Relaxed structures: Mo3S4Te2

Biaxial strain was applied to Mo3S4Te2 in the (0001) plane. Positive strain is tensile. Indices refer to the conventional cell of the ordered crystal (P3m1). The atoms and the rest of the lattice relaxed, so that the only stress is the imposed one.

Mo3S4Te2 (P3m1), unstable to distortion according to a learned potential, relaxed in r2SCAN+D3(BJ) (VASP):
{"group": "P3m1", "cell": {"a": 3.279, "c": 20.018}, "sites": [["Mo", "1a", 0, 0, 0.0006], ["Mo", "1a", 0, 0, 0.3635], ["Mo", "1b", "1/3", "2/3", 0.6673], ["S", "1a", 0, 0, 0.5915], ["S", "1a", 0, 0, 0.7432], ["S", "1b", "1/3", "2/3", 0.2876], ["S", "1b", "1/3", "2/3", 0.4394], ["Te", "1b", "1/3", "2/3", 0.0956], ["Te", "1b", "1/3", "2/3", 0.9055]]}

Mo3S4Te2 (P3m1), unstable to distortion according to a learned potential, relaxed in rev-vdW-DF2 (VASP):
{"group": "P3m1", "cell": {"a": 3.28, "c": 20.014}, "sites": [["Mo", "1a", 0, 0, 0.0001], ["Mo", "1a", 0, 0, 0.3639], ["Mo", "1b", "1/3", "2/3", 0.6675], ["S", "1a", 0, 0, 0.591], ["S", "1a", 0, 0, 0.7441], ["S", "1b", "1/3", "2/3", 0.2874], ["S", "1b", "1/3", "2/3", 0.4405], ["Te", "1b", "1/3", "2/3", 0.0961], ["Te", "1b", "1/3", "2/3", 0.904]]}

Mo3S4Te2 (P3m1), unstable to distortion according to a learned potential, relaxed in vdW-DF3-opt2 (Quantum ESPRESSO):
{"group": "P3m1", "cell": {"a": 3.279, "c": 19.99}, "sites": [["Mo", "1a", 0, 0, 0.0001], ["Mo", "1a", 0, 0, 0.3643], ["Mo", "1b", "1/3", "2/3", 0.667], ["S", "1a", 0, 0, 0.5903], ["S", "1a", 0, 0, 0.7437], ["S", "1b", "1/3", "2/3", 0.2877], ["S", "1b", "1/3", "2/3", 0.4411], ["Te", "1b", "1/3", "2/3", 0.096], ["Te", "1b", "1/3", "2/3", 0.9042]]}

Mo3S4Te2 (P3m1), unstable to distortion according to a learned potential, relaxed in HSE06+D3(BJ) (VASP):
{"group": "P3m1", "cell": {"a": 3.211, "c": 19.264}, "sites": [["Mo", "1a", 0, 0, 0.3633], ["Mo", "1a", 0, 0, 0.9995], ["Mo", "1b", "1/3", "2/3", 0.6686], ["S", "1a", 0, 0, 0.5899], ["S", "1a", 0, 0, 0.7475], ["S", "1b", "1/3", "2/3", 0.2846], ["S", "1b", "1/3", "2/3", 0.4421], ["Te", "1b", "1/3", "2/3", 0.0977], ["Te", "1b", "1/3", "2/3", 0.9012]]}

Mo3S4Te2 (P3m1), -1% biaxial strain in the (0001) plane, relaxed in r2SCAN+D3(BJ) (VASP):
{"group": "P3m1", "cell": {"a": 3.246, "c": 20.087}, "sites": [["Mo", "1a", 0, 0, 0.0008], ["Mo", "1a", 0, 0, 0.3634], ["Mo", "1b", "1/3", "2/3", 0.6672], ["S", "1a", 0, 0, 0.5912], ["S", "1a", 0, 0, 0.7434], ["S", "1b", "1/3", "2/3", 0.2873], ["S", "1b", "1/3", "2/3", 0.4395], ["Te", "1b", "1/3", "2/3", 0.0962], ["Te", "1b", "1/3", "2/3", 0.9054]]}

Mo3S4Te2 (P3m1), -1% biaxial strain in the (0001) plane, relaxed in rev-vdW-DF2 (VASP):
{"group": "P3m1", "cell": {"a": 3.248, "c": 20.106}, "sites": [["Mo", "1a", 0, 0, 0.0002], ["Mo", "1a", 0, 0, 0.3638], ["Mo", "1b", "1/3", "2/3", 0.6674], ["S", "1a", 0, 0, 0.5907], ["S", "1a", 0, 0, 0.7441], ["S", "1b", "1/3", "2/3", 0.2872], ["S", "1b", "1/3", "2/3", 0.4405], ["Te", "1b", "1/3", "2/3", 0.0965], ["Te", "1b", "1/3", "2/3", 0.9039]]}

Mo3S4Te2 (P3m1), -1% biaxial strain in the (0001) plane, relaxed in vdW-DF3-opt2 (Quantum ESPRESSO):
{"group": "P3m1", "cell": {"a": 3.246, "c": 20.07}, "sites": [["Mo", "1a", 0, 0, 0.0003], ["Mo", "1a", 0, 0, 0.3643], ["Mo", "1b", "1/3", "2/3", 0.6669], ["S", "1a", 0, 0, 0.59], ["S", "1a", 0, 0, 0.7438], ["S", "1b", "1/3", "2/3", 0.2874], ["S", "1b", "1/3", "2/3", 0.4412], ["Te", "1b", "1/3", "2/3", 0.0965], ["Te", "1b", "1/3", "2/3", 0.904]]}

Mo3S4Te2 (P3m1), -1% biaxial strain in the (0001) plane, relaxed in HSE06+D3(BJ) (VASP):
{"group": "P3m1", "cell": {"a": 3.179, "c": 19.321}, "sites": [["Mo", "1a", 0, 0, 0.3634], ["Mo", "1a", 0, 0, 0.9994], ["Mo", "1b", "1/3", "2/3", 0.6685], ["S", "1a", 0, 0, 0.5896], ["S", "1a", 0, 0, 0.7477], ["S", "1b", "1/3", "2/3", 0.2844], ["S", "1b", "1/3", "2/3", 0.4425], ["Te", "1b", "1/3", "2/3", 0.0981], ["Te", "1b", "1/3", "2/3", 0.9008]]}

Mo3S4Te2 (P3m1), -3% biaxial strain in the (0001) plane, relaxed in r2SCAN+D3(BJ) (VASP):
{"group": "P3m1", "cell": {"a": 3.18, "c": 20.233}, "sites": [["Mo", "1a", 0, 0, 0.0012], ["Mo", "1a", 0, 0, 0.3631], ["Mo", "1b", "1/3", "2/3", 0.6671], ["S", "1a", 0, 0, 0.5906], ["S", "1a", 0, 0, 0.7437], ["S", "1b", "1/3", "2/3", 0.2865], ["S", "1b", "1/3", "2/3", 0.4397], ["Te", "1b", "1/3", "2/3", 0.0974], ["Te", "1b", "1/3", "2/3", 0.905]]}

Mo3S4Te2 (P3m1), -3% biaxial strain in the (0001) plane, relaxed in rev-vdW-DF2 (VASP):
{"group": "P3m1", "cell": {"a": 3.182, "c": 20.244}, "sites": [["Mo", "1a", 0, 0, 0.0008], ["Mo", "1a", 0, 0, 0.3635], ["Mo", "1b", "1/3", "2/3", 0.6672], ["S", "1a", 0, 0, 0.5898], ["S", "1a", 0, 0, 0.7445], ["S", "1b", "1/3", "2/3", 0.2863], ["S", "1b", "1/3", "2/3", 0.4409], ["Te", "1b", "1/3", "2/3", 0.0981], ["Te", "1b", "1/3", "2/3", 0.9033]]}

Mo3S4Te2 (P3m1), -3% biaxial strain in the (0001) plane, relaxed in vdW-DF3-opt2 (Quantum ESPRESSO):
{"group": "P3m1", "cell": {"a": 3.181, "c": 20.225}, "sites": [["Mo", "1a", 0, 0, 0.0007], ["Mo", "1a", 0, 0, 0.364], ["Mo", "1b", "1/3", "2/3", 0.6667], ["S", "1a", 0, 0, 0.5893], ["S", "1a", 0, 0, 0.7442], ["S", "1b", "1/3", "2/3", 0.2867], ["S", "1b", "1/3", "2/3", 0.4415], ["Te", "1b", "1/3", "2/3", 0.0978], ["Te", "1b", "1/3", "2/3", 0.9036]]}

Mo3S4Te2 (P3m1), -3% biaxial strain in the (0001) plane, other dimensions held, relaxed in r2SCAN+D3(BJ) (VASP):
{"group": "P3m1", "cell": {"a": 3.18, "c": 20.009}, "sites": [["Mo", "1a", 0, 0, 0.0014], ["Mo", "1a", 0, 0, 0.363], ["Mo", "1b", "1/3", "2/3", 0.6671], ["S", "1a", 0, 0, 0.5897], ["S", "1a", 0, 0, 0.7445], ["S", "1b", "1/3", "2/3", 0.2857], ["S", "1b", "1/3", "2/3", 0.4404], ["Te", "1b", "1/3", "2/3", 0.0985], ["Te", "1b", "1/3", "2/3", 0.9042]]}

Mo3S4Te2 (P3m1), -3% biaxial strain in the (0001) plane, other dimensions held, relaxed in rev-vdW-DF2 (VASP):
{"group": "P3m1", "cell": {"a": 3.182, "c": 20.013}, "sites": [["Mo", "1a", 0, 0, 0.001], ["Mo", "1a", 0, 0, 0.3634], ["Mo", "1b", "1/3", "2/3", 0.667], ["S", "1a", 0, 0, 0.5889], ["S", "1a", 0, 0, 0.7453], ["S", "1b", "1/3", "2/3", 0.2853], ["S", "1b", "1/3", "2/3", 0.4416], ["Te", "1b", "1/3", "2/3", 0.0993], ["Te", "1b", "1/3", "2/3", 0.9026]]}

Mo3S4Te2 (P3m1), -3% biaxial strain in the (0001) plane, other dimensions held, relaxed in vdW-DF3-opt2 (Quantum ESPRESSO):
{"group": "P3m1", "cell": {"a": 3.181, "c": 19.993}, "sites": [["Mo", "1a", 0, 0, 0.001], ["Mo", "1a", 0, 0, 0.3638], ["Mo", "1b", "1/3", "2/3", 0.6667], ["S", "1a", 0, 0, 0.5884], ["S", "1a", 0, 0, 0.745], ["S", "1b", "1/3", "2/3", 0.2856], ["S", "1b", "1/3", "2/3", 0.4421], ["Te", "1b", "1/3", "2/3", 0.0991], ["Te", "1b", "1/3", "2/3", 0.9028]]}
